Crystal record: La5LuSb6 (C2/m)

This crystal was built from La5YSb6 (C2/m) by replacing Y by Lu.

Method
We optimised the atoms and lattice with plane-wave r2SCAN in VASP, keeping the symmetry. We then ran TM (VASP) on the result. For comparison we relaxed it with PBEsol (VASP) and the machine-learned potential PET-MAD-S 1.6.

Computing times, on virtual CPUs of a shared Intel Xeon server
Method | k-points | One run
r2SCAN (VASP) | 5×5×5 | 6.6 min on 16 CPUs
PBEsol (VASP) | 5×5×5 | 4.1 min on 16 CPUs
TM (VASP) | 5×5×5 | 12 min on 8 CPUs
PET-MAD-S 1.6 | n/a | under 1 s on 1 CPU
One run is the wall time to compute the 12-atom cell from scratch, at fixed geometry with those k-points, plus any analysis of its bands, orbitals and charges, which differs between methods.

TM is Tao and Mo's meta-GGA, which comes from an expansion of the density matrix. The density of states is a broadened average over interpolated bands, and can be 20% or more from the value at the Fermi level itself.

Structure
Monoclinic, C2/m (No. 12), with a = 7.943 Å, b = 13.757 Å, c = 7.945 Å, β = 109.5°
Lu 2d (0, 1/2, 1/2)
Sb 4i (0.741, 0, 0.254), 8j (0.258, 0.1617, 0.257)
La 2a (0, 0, 0), 4g (0, 0.3306, 0), 4h (0, 0.1657, 1/2)

Properties
Formation energy (eV/atom): r2SCAN gives −1.469, PBEsol gives −1.200, PET-MAD-S 1.6 gives −1.447
Volume per atom (Å³): r2SCAN gives 34.09, PBEsol gives 32.47, PET-MAD-S 1.6 gives 33.73
Bulk modulus (GPa): PET-MAD-S 1.6 gives 49
Density of states within 0.4 eV of E_F (states/eV per atom): r2SCAN gives 0.12, PBEsol gives 0.21, TM gives 0.19

It has no band gap in r2SCAN, and the states at the Fermi level are mainly Sb p and La d. OFR2 in the program VASP has no result, as it failed a test of convergence.

Stability
At 0 K, PET-MAD-S 1.6 finds no imaginary vibration at the zone centre.